Relaxed structures: Ir4Rh5Ni

Films of Ir4Rh5Ni with (110) faces were cut to different thicknesses. Each has the bulk's composition, and bare surfaces. The in-plane lattice was held at the bulk's, and all atoms relaxed.

Ir4Rh5Ni (P4/mmm), spin-polarized, relaxed in PBEsol:
{"group": "P4/mmm", "cell": {"a": 2.683, "c": 18.653}, "sites": [["Ir", "2g", 0, 0, 0.1929], ["Ir", "2g", 0, 0, 0.3979], ["Ni", "1a", 0, 0, 0], ["Rh", "1d", 0.5, 0.5, 0.5], ["Rh", "2h", 0.5, 0.5, 0.0926], ["Rh", "2h", 0.5, 0.5, 0.2954]]}

The (110) surface of Ir4Rh5Ni (P4/mmm), 3.8 Å film, spin-polarized, relaxed in r2SCAN:
20
Lattice="18.7957 0 0 0 3.8095 0 0 0 14.8975" pbc="T T F"
Rh 1.749 0 6.528
Rh 5.572 0 6.529
Rh 9.398 0 6.548
Rh 13.224 0 6.529
Rh 17.047 0 6.528
Ni 0 1.905 6.635
Ir 3.643 1.905 6.639
Ir 7.478 1.905 6.62
Ir 11.317 1.905 6.62
Ir 15.152 1.905 6.639
Ni 0 0 8.262
Ir 3.643 0 8.259
Ir 7.478 0 8.277
Ir 11.317 0 8.277
Ir 15.152 0 8.259
Rh 9.398 1.905 8.349
Rh 1.749 1.905 8.37
Rh 5.572 1.905 8.369
Rh 13.224 1.905 8.369
Rh 17.047 1.905 8.37

The (110) surface of Ir4Rh5Ni (P4/mmm), 3.8 Å film, spin-polarized, relaxed in PBEsol:
20
Lattice="18.6533 0 0 0 3.7941 0 0 0 14.8975" pbc="T T F"
Rh 1.744 0 6.547
Rh 5.535 0 6.537
Rh 9.327 0 6.542
Rh 13.118 0 6.537
Rh 16.91 0 6.547
Ni 0 1.897 6.63
Ir 3.625 1.897 6.632
Ir 7.427 1.897 6.622
Ir 11.227 1.897 6.622
Ir 15.028 1.897 6.632
Ni 0 0 8.267
Ir 3.625 0 8.265
Ir 7.427 0 8.275
Ir 11.227 0 8.275
Ir 15.028 0 8.265
Rh 1.744 1.897 8.351
Rh 5.535 1.897 8.361
Rh 9.327 1.897 8.356
Rh 13.118 1.897 8.361
Rh 16.91 1.897 8.351

The (110) surface of Ir4Rh5Ni (P4/mmm), 5.7 Å film, spin-polarized, relaxed in r2SCAN:
30
Lattice="18.7957 0 0 0 3.8095 0 0 0 16.7949" pbc="T T F"
Rh 1.77 0 6.549
Rh 9.398 0 6.546
Rh 17.025 0 6.549
Rh 5.57 0 6.552
Rh 13.225 0 6.552
Ni 0 1.905 6.64
Ir 3.655 1.905 6.599
Ir 7.492 1.905 6.589
Ir 11.303 1.905 6.589
Ir 15.14 1.905 6.599
Ni 0 0 8.397
Ir 3.658 0 8.397
Ir 7.485 0 8.397
Ir 11.311 0 8.397
Ir 15.138 0 8.397
Rh 1.735 1.905 8.397
Rh 5.585 1.905 8.397
Rh 9.398 1.905 8.397
Rh 13.211 1.905 8.397
Rh 17.06 1.905 8.397
Rh 1.77 0 10.246
Rh 5.57 0 10.242
Rh 9.398 0 10.249
Rh 13.225 0 10.242
Rh 17.025 0 10.246
Ni 0 1.905 10.154
Ir 3.655 1.905 10.196
Ir 7.492 1.905 10.206
Ir 11.303 1.905 10.206
Ir 15.14 1.905 10.196

The (110) surface of Ir4Rh5Ni (P4/mmm), 5.7 Å film, spin-polarized, relaxed in PBEsol:
30
Lattice="18.6533 0 0 0 3.7941 0 0 0 16.7949" pbc="T T F"
Rh 1.754 0 6.571
Rh 5.527 0 6.558
Rh 9.327 0 6.553
Rh 13.126 0 6.558
Rh 16.899 0 6.571
Ir 3.63 1.897 6.599
Ir 7.436 1.897 6.588
Ir 11.217 1.897 6.588
Ir 15.023 1.897 6.599
Ni 0 1.897 6.658
Ni 0 0 8.397
Ir 3.633 0 8.397
Ir 7.427 0 8.397
Ir 11.226 0 8.397
Ir 15.021 0 8.397
Rh 1.738 1.897 8.397
Rh 5.544 1.897 8.397
Rh 9.327 1.897 8.397
Rh 13.109 1.897 8.397
Rh 16.915 1.897 8.397
Ni 0 1.897 10.137
Rh 1.754 0 10.223
Rh 5.527 0 10.237
Rh 9.327 0 10.242
Rh 13.126 0 10.237
Rh 16.899 0 10.223
Ir 3.63 1.897 10.196
Ir 7.436 1.897 10.207
Ir 11.217 1.897 10.207
Ir 15.023 1.897 10.196

The (110) surface of Ir4Rh5Ni (P4/mmm), 7.6 Å film, spin-polarized, relaxed in r2SCAN:
40
Lattice="18.7957 0 0 0 3.8095 0 0 0 18.6924" pbc="T T F"
Rh 1.751 0 6.536
Rh 5.578 0 6.531
Rh 9.398 0 6.525
Rh 13.218 0 6.531
Rh 17.044 0 6.536
Ir 3.654 1.905 6.578
Ir 7.491 1.905 6.573
Ir 11.304 1.905 6.573
Ir 15.142 1.905 6.578
Ni 0 1.905 6.657
Ni 0 0 8.413
Ir 3.665 0 8.357
Ir 7.485 0 8.361
Ir 11.31 0 8.361
Ir 15.13 0 8.357
Rh 1.776 1.905 8.381
Rh 5.584 1.905 8.386
Rh 9.398 1.905 8.379
Rh 13.212 1.905 8.386
Rh 17.019 1.905 8.381
Rh 1.776 0 10.312
Rh 5.584 0 10.306
Rh 9.398 0 10.314
Rh 13.212 0 10.306
Rh 17.019 0 10.312
Ni 0 1.905 10.28
Ir 3.665 1.905 10.336
Ir 7.485 1.905 10.331
Ir 11.31 1.905 10.331
Ir 15.13 1.905 10.336
Ni 0 0 12.036
Ir 3.654 0 12.114
Ir 7.491 0 12.12
Ir 11.304 0 12.12
Ir 15.142 0 12.114
Rh 1.751 1.905 12.156
Rh 5.578 1.905 12.162
Rh 9.398 1.905 12.168
Rh 13.218 1.905 12.162
Rh 17.044 1.905 12.156

The (110) surface of Ir4Rh5Ni (P4/mmm), 7.6 Å film, spin-polarized, relaxed in PBEsol:
40
Lattice="18.6533 0 0 0 3.7941 0 0 0 18.6924" pbc="T T F"
Rh 5.531 0 6.539
Rh 9.327 0 6.537
Rh 13.122 0 6.539
Rh 1.727 0 6.565
Rh 16.926 0 6.565
Ir 3.621 1.897 6.59
Ir 7.427 1.897 6.581
Ir 11.226 1.897 6.581
Ir 15.033 1.897 6.59
Ni 0 1.897 6.683
Ni 0 0 8.428
Ir 3.625 0 8.363
Ir 7.429 0 8.367
Ir 11.224 0 8.367
Ir 15.028 0 8.363
Rh 1.768 1.897 8.404
Rh 5.534 1.897 8.393
Rh 9.327 1.897 8.385
Rh 13.119 1.897 8.393
Rh 16.885 1.897 8.404
Rh 1.768 0 10.289
Rh 5.534 0 10.299
Rh 9.327 0 10.307
Rh 13.119 0 10.299
Rh 16.885 0 10.289
Ni 0 1.897 10.265
Ir 3.625 1.897 10.33
Ir 7.429 1.897 10.325
Ir 11.224 1.897 10.325
Ir 15.028 1.897 10.33
Ni 0 0 12.01
Ir 3.621 0 12.103
Ir 7.427 0 12.112
Ir 11.226 0 12.112
Ir 15.033 0 12.103
Rh 1.727 1.897 12.128
Rh 16.926 1.897 12.128
Rh 5.531 1.897 12.153
Rh 9.327 1.897 12.156
Rh 13.122 1.897 12.153
